Tetragonal Ca2CdNiO6 from first principles

This crystal was built from Ca2MnCoO6 (P4/mmm; itself made from SrFeO3 by substitution) by replacing Co by Ni, then replacing Mn by Cd.

Method
We optimised the atoms and lattice with plane-wave PBEsol in VASP, keeping the symmetry. For comparison we relaxed it with the machine-learned potential SevenNet-l3i5.

Computing times, on virtual CPUs of a shared server
Method | k-points | One run
PBEsol (VASP) | 8×8×4 | 5.1 min on 2 CPUs
SevenNet-l3i5 | n/a | under 1 s on 1 CPU
One run is the wall time to compute the 10-atom cell from scratch, at fixed geometry with those k-points, plus any analysis of its bands, orbitals and charges, which differs between methods.

A machine-learned potential finds that this structure, once disturbed, distorts and gains at least 310 meV per atom. The density of states is a broadened average over interpolated bands, and can be 20% or more from the value at the Fermi level itself. PBEsol often misses the gap of magnetic compounds like this one. Bulk Ca2CdNiO6 was computed with parallel spins. At its relaxed geometry under PBEsol, one antiparallel start ends about 15 meV per magnetic atom higher, and no other order was tried.

Structure
Tetragonal, P4/mmm (No. 123), with a = 3.958 Å, c = 7.836 Å
O 2h (1/2, 1/2, 0.279), 2f (0, 1/2, 0), 2e (0, 1/2, 1/2)
Ca 2g (0, 0, 0.281)
Cd 1c (1/2, 1/2, 0)
Ni 1d (1/2, 1/2, 1/2)

Stability
At 0 K, SevenNet-l3i5 finds it unstable, with imaginary vibration at the zone centre (down to 205i cm⁻¹).

Properties
Formation energy (eV/atom): PBEsol gives −1.332
Spin moment per atom (μB): PBEsol gives 0.17
Volume per atom (Å³): PBEsol gives 12.28, SevenNet-l3i5 gives 12.68
Density of states at E_F (states/eV per atom): PBEsol gives 0.68

It has no band gap in PBEsol, and the states at the Fermi level are mainly O p and Ni d.